Relaxed structures: MgHgZnTe3

Films of MgHgZnTe3 with (010) faces were cut to different thicknesses. Each has the bulk's composition, and bare surfaces. Indices refer to the conventional cell of the ordered crystal (Cm). The in-plane lattice was held at the bulk's, and all atoms relaxed.

MgHgZnTe3 (Cm), relaxed in HSE06:
{"group": "Cm", "cell": {"a": 14.971, "b": 4.516, "c": 6.398, "beta": 115.25}, "sites": [["Hg", "2a", 0.3304, 0, 0.8285], ["Mg", "2a", 0.0026, 0, 0.5045], ["Te", "2a", 0.007, 0.5, 0.7631], ["Te", "2a", 0.1646, 0, 0.3939], ["Te", "2a", 0.3289, 0.5, 0.0941], ["Zn", "2a", 0.1666, 0.5, 0.1659]]}

MgHgZnTe3 (Cm), relaxed in r2SCAN+D4:
{"group": "Cm", "cell": {"a": 14.888, "b": 4.487, "c": 6.37, "beta": 115.24}, "sites": [["Hg", "2a", 0.1702, 0.5, 0.173], ["Mg", "2a", 0.4972, 0.5, 0.4948], ["Te", "2a", 0.1714, 0, 0.9039], ["Te", "2a", 0.336, 0.5, 0.609], ["Te", "2a", 0.492, 0, 0.2354], ["Zn", "2a", 0.3333, 0, 0.834]]}

The (010) surface of MgHgZnTe3 (Cm), 4.5 Å film, relaxed in HSE06:
12
Lattice="13.5403 0.0015 0 -0.0062 6.3976 0 0 0 15.2372" pbc="T T F"
Te 4.422 1.27 6.237
Te 0.1 1.321 6.265
Te 9.016 1.489 6.284
Zn 2.254 0.23 7.264
Hg 11.291 0.221 7.288
Mg 6.763 0.272 7.295
Hg 4.518 3.419 7.949
Mg 13.53 3.472 7.942
Zn 9.021 3.43 7.973
Te 6.867 4.52 8.972
Te 11.189 4.469 9.001
Te 2.243 4.687 8.953

The (010) surface of MgHgZnTe3 (Cm), 4.5 Å film, relaxed in PBEsol:
12
Lattice="13.4236 0 0 -0.0068 6.3512 0 0 0 15.2372" pbc="T T F"
Te 4.367 1.256 6.227
Te 0.109 1.288 6.255
Te 8.946 1.488 6.279
Zn 2.235 0.228 7.278
Hg 11.196 0.218 7.303
Mg 6.701 0.284 7.327
Hg 4.481 3.394 7.934
Mg 13.409 3.46 7.91
Zn 8.943 3.404 7.959
Te 11.075 4.432 9.01
Te 6.818 4.464 8.982
Te 2.231 4.664 8.958

The (010) surface of MgHgZnTe3 (Cm), 4.5 Å film, relaxed in r2SCAN:
12
Lattice="13.5238 -0.0026 0 -0.0081 6.3967 0 0 0 15.2372" pbc="T T F"
Te 4.408 1.251 6.23
Te 0.111 1.313 6.266
Te 9.003 1.5 6.286
Zn 2.251 0.233 7.268
Hg 11.275 0.219 7.303
Mg 6.755 0.277 7.305
Hg 4.509 3.418 7.934
Mg 13.513 3.474 7.932
Zn 9.009 3.43 7.969
Te 11.166 4.448 9.007
Te 6.869 4.51 8.971
Te 2.237 4.699 8.951

The (010) surface of MgHgZnTe3 (Cm), 4.5 Å film, relaxed in r2SCAN+D4:
12
Lattice="13.4669 -0.0037 0 -0.0086 6.3703 0 0 0 15.2372" pbc="T T F"
Te 4.391 1.244 6.211
Te 0.107 1.31 6.259
Te 8.968 1.498 6.278
Zn 2.242 0.231 7.263
Hg 11.226 0.211 7.312
Mg 6.727 0.275 7.302
Hg 4.488 3.398 7.926
Mg 13.456 3.458 7.935
Zn 8.971 3.414 7.974
Te 11.12 4.428 9.027
Te 6.836 4.493 8.979
Te 2.23 4.685 8.959

The (010) surface of MgHgZnTe3 (Cm), 6.7 Å film, relaxed in HSE06:
18
Lattice="13.5403 0.0015 0 -0.0062 6.3976 0 0 0 17.4743" pbc="T T F"
Te 4.412 1.503 6.241
Te 0.13 1.562 6.308
Te 8.986 1.704 6.383
Mg 6.747 0.213 6.892
Zn 2.255 0.254 6.995
Hg 11.306 0.299 6.965
Hg 4.52 2.802 8.737
Mg 0.037 2.988 8.737
Zn 8.989 2.95 8.737
Te 11.206 4.513 8.737
Te 6.818 4.57 8.737
Te 2.277 4.705 8.737
Zn 2.255 0.254 10.479
Hg 11.306 0.299 10.509
Mg 6.747 0.213 10.583
Te 8.986 1.704 11.091
Te 4.412 1.503 11.233
Te 0.13 1.562 11.166

The (010) surface of MgHgZnTe3 (Cm), 6.7 Å film, relaxed in PBEsol:
18
Lattice="13.4236 0 0 -0.0068 6.3512 0 0 0 17.4743" pbc="T T F"
Te 4.35 1.508 6.24
Te 0.14 1.537 6.307
Te 8.92 1.719 6.397
Mg 6.682 0.229 6.924
Zn 2.239 0.262 7.045
Hg 11.212 0.302 7.021
Hg 4.482 2.758 8.737
Mg 0.043 2.938 8.737
Zn 8.902 2.911 8.737
Te 6.761 4.51 8.737
Te 11.093 4.451 8.737
Te 2.273 4.662 8.737
Zn 2.239 0.262 10.429
Mg 6.682 0.229 10.55
Hg 11.212 0.302 10.454
Te 8.92 1.719 11.077
Te 0.14 1.537 11.167
Te 4.35 1.508 11.234

The (010) surface of MgHgZnTe3 (Cm), 6.7 Å film, relaxed in r2SCAN:
18
Lattice="13.5238 -0.0026 0 -0.0081 6.3967 0 0 0 17.4743" pbc="T T F"
Te 4.396 1.495 6.224
Te 0.143 1.56 6.313
Te 8.97 1.713 6.39
Mg 6.735 0.209 6.893
Zn 2.254 0.268 7.021
Hg 11.294 0.307 6.998
Hg 4.516 2.76 8.737
Zn 8.964 2.941 8.737
Mg 0.047 2.996 8.737
Te 11.18 4.483 8.737
Te 6.81 4.564 8.737
Te 2.285 4.716 8.737
Zn 2.254 0.268 10.454
Hg 11.294 0.307 10.476
Mg 6.735 0.209 10.581
Te 8.97 1.713 11.085
Te 0.143 1.56 11.162
Te 4.396 1.495 11.251

The (010) surface of MgHgZnTe3 (Cm), 6.7 Å film, relaxed in r2SCAN+D4:
18
Lattice="13.4669 -0.0037 0 -0.0086 6.3703 0 0 0 17.4743" pbc="T T F"
Te 4.379 1.495 6.218
Te 0.142 1.561 6.31
Te 8.932 1.712 6.386
Mg 6.707 0.205 6.889
Zn 2.244 0.266 7.019
Hg 11.246 0.3 7.001
Hg 4.498 2.737 8.737
Zn 8.921 2.923 8.737
Mg 0.05 2.98 8.737
Te 6.778 4.546 8.737
Te 11.132 4.459 8.737
Te 2.279 4.696 8.737
Zn 2.244 0.266 10.455
Hg 11.246 0.3 10.473
Mg 6.707 0.205 10.585
Te 8.932 1.712 11.088
Te 0.142 1.561 11.164
Te 4.379 1.495 11.256

The (010) surface of MgHgZnTe3 (Cm), 8.9 Å film, relaxed in HSE06:
24
Lattice="13.5403 0.0015 0 -0.0062 6.3976 0 0 0 19.7115" pbc="T T F"
Te 0.13 1.512 6.212
Te 4.405 1.471 6.204
Te 8.999 1.717 6.334
Hg 11.303 0.338 7.043
Zn 2.251 0.296 7.088
Mg 6.75 0.337 7.08
Mg 0.023 3.035 8.524
Hg 4.486 3.04 8.51
Zn 9.025 3.072 8.583
Te 6.847 4.633 8.839
Te 11.227 4.576 8.797
Te 2.228 4.77 8.846
Te 0.08 1.433 10.873
Te 4.46 1.377 10.914
Te 9.001 1.572 10.866
Zn 2.252 6.27 11.129
Mg 6.79 6.235 11.187
Hg 11.253 6.24 11.202
Zn 9.018 3.495 12.624
Mg 13.517 3.536 12.631
Hg 4.53 3.536 12.669
Te 2.225 4.915 13.378
Te 6.897 4.712 13.5
Te 11.172 4.671 13.508

The (010) surface of MgHgZnTe3 (Cm), 8.9 Å film, relaxed in PBEsol:
24
Lattice="13.4236 0 0 -0.0068 6.3512 0 0 0 19.7115" pbc="T T F"
Te 0.139 1.464 6.201
Te 4.345 1.475 6.217
Te 8.93 1.728 6.364
Zn 2.236 0.303 7.136
Hg 11.205 0.338 7.1
Mg 6.679 0.384 7.177
Mg 0.029 2.988 8.502
Hg 4.443 3.016 8.527
Zn 8.948 3.043 8.599
Te 11.125 4.524 8.822
Te 6.797 4.577 8.868
Te 2.21 4.74 8.866
Te 0.088 1.401 10.843
Te 8.926 1.565 10.846
Te 4.416 1.349 10.89
Zn 2.233 6.219 11.112
Mg 6.738 6.164 11.209
Hg 11.152 6.191 11.184
Mg 13.388 3.559 12.534
Hg 4.49 3.514 12.611
Zn 8.944 3.479 12.576
Te 2.215 4.904 13.348
Te 6.847 4.64 13.511
Te 11.053 4.65 13.495

The (010) surface of MgHgZnTe3 (Cm), 8.9 Å film, relaxed in r2SCAN:
24
Lattice="13.5238 -0.0026 0 -0.0081 6.3967 0 0 0 19.7115" pbc="T T F"
Te 0.144 1.503 6.212
Te 4.39 1.46 6.192
Te 8.982 1.732 6.348
Zn 2.252 0.306 7.103
Mg 6.737 0.342 7.094
Hg 11.289 0.35 7.073
Mg 0.029 3.031 8.522
Hg 4.477 3.024 8.513
Zn 9.007 3.065 8.596
Te 6.845 4.628 8.842
Te 11.206 4.552 8.797
Te 2.224 4.78 8.843
Te 0.088 1.43 10.869
Te 4.448 1.355 10.914
Te 8.99 1.58 10.868
Zn 2.241 6.265 11.115
Mg 6.787 6.228 11.189
Hg 11.235 6.221 11.199
Hg 4.523 3.549 12.638
Zn 9.01 3.503 12.608
Mg 13.495 3.539 12.618
Te 2.216 4.932 13.363
Te 6.902 4.7 13.5
Te 11.148 4.657 13.519

The (010) surface of MgHgZnTe3 (Cm), 8.9 Å film, relaxed in r2SCAN+D4:
24
Lattice="13.4669 -0.0037 0 -0.0086 6.3703 0 0 0 19.7115" pbc="T T F"
Te 0.142 1.499 6.21
Te 4.372 1.457 6.189
Te 8.946 1.731 6.345
Zn 2.243 0.304 7.11
Mg 6.71 0.341 7.097
Hg 11.24 0.343 7.086
Mg 0.03 3.015 8.519
Hg 4.459 3.009 8.511
Zn 8.966 3.05 8.596
Te 11.16 4.53 8.808
Te 6.816 4.611 8.849
Te 2.213 4.758 8.85
Te 4.431 1.346 10.904
Te 0.087 1.427 10.862
Te 8.951 1.571 10.862
Zn 2.228 6.237 11.116
Mg 6.759 6.198 11.193
Hg 11.188 6.193 11.2
Hg 4.502 3.53 12.626
Zn 8.972 3.487 12.601
Mg 13.439 3.525 12.614
Te 2.208 4.918 13.366
Te 11.101 4.64 13.523
Te 6.871 4.682 13.502
